Relaxed structures: TiSi3C4

In TiSi3C4, one C atom in 16 (site 4 of 4) was replaced by N or P. All runs used one cell of 32 atoms, in which the atoms and the lattice relaxed.

N substituting for C (site 4 of 4) in TiSi3C4 (P3m1), 1 in 16, spin-polarized, relaxed in LDA (VASP):
{"group": "P3m1", "cell": {"a": 6.204, "c": 10.316}, "sites": [["C", "1a", 0, 0, 0.5045], ["C", "1b", "1/3", "2/3", 0.7457], ["C", "1c", "2/3", "1/3", 0.2656], ["C", "3d", 0, 0.5, 0.5041], ["C", "3d", 0.001, 0.5005, 0.9874], ["C", "3d", 0.1643, 0.3286, 0.2643], ["C", "3d", 0.3321, 0.166, 0.7464], ["N", "1a", 0, 0, 0.98], ["Si", "1a", 0, 0, 0.6868], ["Si", "1b", "1/3", "2/3", 0.931], ["Si", "1c", "2/3", "1/3", 0.4443], ["Si", "3d", 0.001, 0.5005, 0.6876], ["Si", "3d", 0.1663, 0.3325, 0.4438], ["Si", "3d", 0.3374, 0.1687, 0.93], ["Ti", "1a", 0, 0, 0.185], ["Ti", "3d", 0.5002, 0.0005, 0.1915]]}

P substituting for C (site 4 of 4) in TiSi3C4 (P3m1), 1 in 16, spin-polarized, relaxed in LDA (VASP):
{"group": "P3m1", "cell": {"a": 6.299, "c": 10.401}, "sites": [["C", "1a", 0, 0, 0.4947], ["C", "1b", "1/3", "2/3", 0.7414], ["C", "1c", "2/3", "1/3", 0.2618], ["C", "3d", 0.0006, 0.5003, 0.9805], ["C", "3d", 0.1771, 0.3542, 0.2676], ["C", "3d", 0.3323, 0.1661, 0.7404], ["C", "3d", 0.5009, 0.0019, 0.5041], ["P", "1a", 0, 0, 0.0163], ["Si", "1a", 0, 0, 0.6824], ["Si", "1b", "1/3", "2/3", 0.9267], ["Si", "1c", "2/3", "1/3", 0.4408], ["Si", "3d", 0.0012, 0.5006, 0.6851], ["Si", "3d", 0.172, 0.344, 0.4445], ["Si", "3d", 0.3588, 0.1794, 0.9231], ["Ti", "1a", 0, 0, 0.2503], ["Ti", "3d", 0, 0.5, 0.186]]}
